Relaxed structures: CaYTeSe

One point defect at a time was put into CaYTeSe: Y-on-Te antisite; N interstitial. The perfect cell has 28 atoms. Its lattice was held, and the atoms relaxed.

A neutral Y-on-Te antisite in CaYTeSe (R3m), 28-atom cell, relaxed in r2SCAN (VASP):
28
Lattice="-2.1191 6.1173 -7.0963 -6.3573 1.2235 7.0963 4.2382 4.8939 7.0963" pbc="T T T"
Ca -2.091 6.154 -7.035
Se -2.168 6.119 -1.612
Ca -2.34 3.697 -0.19
Ca -4.254 7.387 0.062
Ca 0.031 7.17 0.156
Y 0.103 3.873 1.846
Te -2.024 1.438 2.002
Te -4.271 4.929 1.967
Te -2.126 8.599 2.005
Te 2.116 8.575 2.046
Te -6.425 8.729 1.983
Y -1.899 5.937 3.699
Y -4.322 2.482 3.823
Y -4.295 9.905 3.839
Y -0.018 9.916 3.796
Y 1.978 5.971 3.863
Y -6.369 6.177 3.883
Y 0.097 2.506 4.201
Se -4.15 7.435 5.291
Se -0.097 7.381 5.389
Se -2.127 11.072 5.448
Se -2.125 3.631 5.495
Se -6.417 3.693 5.451
Se 2.221 3.656 5.704
Ca -4.075 5.019 6.759
Ca -2.162 8.623 7.088
Ca 0.018 4.945 7.179
Te -2.204 6.164 9.014

A neutral Y-on-Te antisite in CaYTeSe (R3m), 28-atom cell, relaxed in PBEsol (VASP):
28
Lattice="-2.088 6.0277 -7.0226 -6.2641 1.2055 7.0226 4.1761 4.8221 7.0226" pbc="T T T"
Se -2.121 5.982 -1.541
Ca -2.323 3.596 -0.18
Ca -4.195 7.281 0.049
Ca 0.029 0.037 0.053
Ca 0.038 7.117 0.108
Y 0.121 3.876 1.823
Te -4.214 4.848 1.935
Te -1.964 1.429 2.004
Te 2.076 8.444 2.008
Te -2.088 8.477 1.969
Te -6.336 8.627 1.959
Y -1.966 5.919 3.695
Y -4.276 2.433 3.785
Y -6.285 6.093 3.823
Y -4.209 9.751 3.81
Y -0.004 9.767 3.775
Y 2.011 5.945 3.864
Y 0.107 2.37 4.183
Se -4.099 7.313 5.253
Se -0.107 7.253 5.323
Se -2.07 3.573 5.395
Se -6.323 3.65 5.409
Se -2.091 10.906 5.4
Se 2.178 3.614 5.618
Ca -4.009 4.902 6.666
Ca -2.129 8.493 7.005
Ca 0.014 4.882 7.105
Te -2.203 6.065 8.913

A neutral N interstitial in CaYTeSe (R3m), 28-atom cell, relaxed in r2SCAN (VASP):
{"group": "R3", "cell": {"a": 11.213, "c": 21.289}, "sites": [["Ca", "3a", 0, 0, 0.5861], ["Ca", "9b", 0.0439, 0.2345, 0.2402], ["Ca", "9b", 0.138, 0.7074, 0.5799], ["N", "3a", 0, 0, 0.6954], ["Se", "3a", 0, 0, 0.3203], ["Se", "9b", 0.038, 0.24, 0.9918], ["Se", "9b", 0.1186, 0.7254, 0.3187], ["Te", "3a", 0, 0, 0.8352], ["Te", "9b", 0.0559, 0.2443, 0.4865], ["Te", "9b", 0.1429, 0.7182, 0.8149], ["Y", "3a", 0, 0, 0.0636], ["Y", "9b", 0.0406, 0.2017, 0.7267], ["Y", "9b", 0.1556, 0.7236, 0.0662]]}

A neutral N interstitial in CaYTeSe (R3m), 28-atom cell, relaxed in PBEsol (VASP):
{"group": "R3", "cell": {"a": 11.049, "c": 21.068}, "sites": [["Ca", "3a", 0, 0, 0.8519], ["Ca", "9b", 0.0404, 0.8048, 0.5244], ["Ca", "9b", 0.1429, 0.432, 0.8643], ["N", "3a", 0, 0, 0.7426], ["Se", "3a", 0, 0, 0.118], ["Se", "9b", 0.0584, 0.7864, 0.7861], ["Se", "9b", 0.1311, 0.4266, 0.1129], ["Te", "3a", 0, 0, 0.6037], ["Te", "9b", 0.0518, 0.8095, 0.2895], ["Te", "9b", 0.1446, 0.4216, 0.6181], ["Y", "3a", 0, 0, 0.3745], ["Y", "9b", 0.0565, 0.8219, 0.0386], ["Y", "9b", 0.1705, 0.4626, 0.3778]]}
